Crystal record: Fe7Cr6 (R-3m)

This crystal was derived from Fe7Mo6 (R-3m) by replacing Mo by Cr.

Our DFT code relaxed the cell in PBEsol, with our DFT code's soft PAW datasets, plane waves to 420 eV, Gaussian smearing of 0.1 eV. A copy was also relaxed with the machine-learned potential PET-OMat-S.

Computing times, on virtual CPUs of a shared AMD EPYC server
Method | k-points | One run
PBEsol (our DFT code) | 8×8×8 | 74 s on 2 CPUs
r2SCAN (VASP) | 8×8×8 | not given
PET-OMat-S | n/a | under 1 s on 1 CPU
PBEsol+DMFT (w2dynamics) | 8×8×8 | not given
One run is the wall time to compute the 13-atom cell from scratch, at fixed geometry with those k-points, plus any analysis of its bands, orbitals and charges, which differs between methods. DMFT's k-points and times are for primitive cells, which can have fewer atoms, and one run covers its bands and all the iterations of its loop.

Bulk Fe7Cr6 was computed with parallel spins. At its relaxed geometry under PBEsol, one antiparallel start ends within 15 meV per magnetic atom, so the true order is left open.

The crystal is trigonal (R-3m). Its primitive cell in fractional coordinates:
a, b, c = 4.495, 4.495, 8.394 Å; α, β, γ = 105.53°, 105.53°, 60°
Fe 0 0 0
Fe 0.9086 0.4165 0.2336
Fe 0.0914 0.5835 0.7664
Fe 0.9086 0.9086 0.2336
Fe 0.0914 0.0914 0.7664
Fe 0.4165 0.9086 0.2336
Fe 0.5835 0.0914 0.7664
Cr 0.1648 0.1648 0.4943
Cr 0.8352 0.8352 0.5057
Cr 0.35 0.35 0.05
Cr 0.65 0.65 0.95
Cr 0.4549 0.4549 0.3646
Cr 0.5451 0.5451 0.6354

Property | Method and value
Formation energy (eV/atom) | PET-OMat-S gives 0.122
Volume per atom (Å³) | PET-OMat-S gives 11.28
Bulk modulus (GPa) | PET-OMat-S gives 116

The hybrid HSE12 in our DFT code has no result, as its electronic state failed the program's own checks. The hybrid HSE06 in our DFT code has no result, as its electronic state failed the program's own checks. Dynamical mean-field theory (PBEsol+DMFT in w2dynamics; U = 4.5 eV and J = 0.7 eV on Cr d; U = 6.6 eV and J = 0.82 eV on Fe d) describes the paramagnet at 600 K. Such results depend on U and J. The paramagnet is a Fermi liquid. It has a mass enhancement of 1.6 and no large unscreened d moment.

At 0 K, PET-OMat-S finds no imaginary vibration in a supercell of 52 atoms. In PBEsol it is unstable against its elements.